Relaxed structures: In5P3As2

In In5P3As2, every P atom was replaced by N or Sb. Each began in the structure of In5P3As2, and the atoms and the lattice relaxed within its symmetry.

In5P3As2 (C2), relaxed in PBEsol (our DFT code):
{"group": "C2", "cell": {"a": 13.321, "b": 5.96, "c": 9.42, "beta": 134.97}, "sites": [["As", "4c", 0.1999, 0.4499, 0.6016], ["In", "2b", 0, 0.7147, 0.5], ["In", "4c", 0.0939, 0.1998, 0.2921], ["In", "4c", 0.1977, 0.693, 0.0939], ["P", "2a", 0, 0.45, 0], ["P", "4c", 0.1019, 0.95, 0.8035]]}

In5P3As2 (C2), relaxed in SG4 (VASP):
{"group": "C2", "cell": {"a": 13.303, "b": 5.952, "c": 9.407, "beta": 134.97}, "sites": [["As", "4c", 0.1999, 0.4499, 0.6017], ["In", "2b", 0, 0.7154, 0.5], ["In", "4c", 0.0937, 0.1998, 0.2918], ["In", "4c", 0.1976, 0.6926, 0.0936], ["P", "2a", 0, 0.4501, 0], ["P", "4c", 0.102, 0.95, 0.8037]]}

In5P3As2 (C2), relaxed in HSE06 (VASP):
{"group": "C2", "cell": {"a": 13.362, "b": 5.979, "c": 9.449, "beta": 134.96}, "sites": [["As", "4c", 0.2, 0.45, 0.6016], ["In", "2b", 0, 0.7139, 0.5], ["In", "4c", 0.0941, 0.1998, 0.2924], ["In", "4c", 0.1978, 0.6933, 0.0941], ["P", "2a", 0, 0.4499, 0], ["P", "4c", 0.1018, 0.95, 0.8033]]}

In5N3As2 (C2), relaxed in PBEsol (our DFT code):
{"group": "C2", "cell": {"a": 11.88, "b": 5.433, "c": 8.444, "beta": 133.97}, "sites": [["As", "4c", 0.1957, 0.4494, 0.607], ["In", "2b", 0, 0.7931, 0.5], ["In", "4c", 0.0643, 0.1939, 0.2539], ["In", "4c", 0.1831, 0.6636, 0.0601], ["N", "2a", 0, 0.4449, 0], ["N", "4c", 0.1133, 0.949, 0.8199]]}

In5N3As2 (C2), relaxed in SG4 (VASP):
{"group": "C2", "cell": {"a": 11.846, "b": 5.434, "c": 8.424, "beta": 133.84}, "sites": [["As", "4c", 0.1948, 0.4489, 0.607], ["In", "2b", 0, 0.7963, 0.5], ["In", "4c", 0.0646, 0.1934, 0.2538], ["In", "4c", 0.1825, 0.663, 0.0587], ["N", "2a", 0, 0.4448, 0], ["N", "4c", 0.1135, 0.9491, 0.8204]]}

In5N3As2 (C2), relaxed in HSE06 (VASP):
{"group": "C2", "cell": {"a": 11.914, "b": 5.439, "c": 8.464, "beta": 134.06}, "sites": [["As", "4c", 0.1968, 0.4497, 0.6072], ["In", "2b", 0, 0.7899, 0.5], ["In", "4c", 0.064, 0.1944, 0.2539], ["In", "4c", 0.1837, 0.6645, 0.0611], ["N", "2a", 0, 0.4449, 0], ["N", "4c", 0.113, 0.949, 0.8191]]}

In5Sb3As2 (C2), relaxed in PBEsol (our DFT code):
{"group": "C2", "cell": {"a": 14.156, "b": 6.35, "c": 10.013, "beta": 134.84}, "sites": [["As", "4c", 0.1993, 0.4499, 0.5954], ["In", "2b", 0, 0.6709, 0.5], ["In", "4c", 0.1121, 0.1994, 0.3154], ["In", "4c", 0.2045, 0.7157, 0.1128], ["Sb", "2a", 0, 0.4503, 0], ["Sb", "4c", 0.0967, 0.9495, 0.7931]]}

In5Sb3As2 (C2), relaxed in SG4 (VASP):
{"group": "C2", "cell": {"a": 14.14, "b": 6.345, "c": 10.001, "beta": 134.83}, "sites": [["As", "4c", 0.1994, 0.4499, 0.5953], ["In", "2b", 0, 0.6701, 0.5], ["In", "4c", 0.1121, 0.1993, 0.3154], ["In", "4c", 0.2045, 0.7162, 0.1129], ["Sb", "2a", 0, 0.4503, 0], ["Sb", "4c", 0.0967, 0.9495, 0.7927]]}

In5Sb3As2 (C2), relaxed in HSE06 (VASP):
{"group": "C2", "cell": {"a": 14.219, "b": 6.361, "c": 10.058, "beta": 134.93}, "sites": [["As", "4c", 0.1992, 0.4498, 0.5954], ["In", "2b", 0, 0.6718, 0.5], ["In", "4c", 0.112, 0.1993, 0.3152], ["In", "4c", 0.2046, 0.7151, 0.1128], ["Sb", "2a", 0, 0.4505, 0], ["Sb", "4c", 0.0967, 0.9496, 0.7934]]}
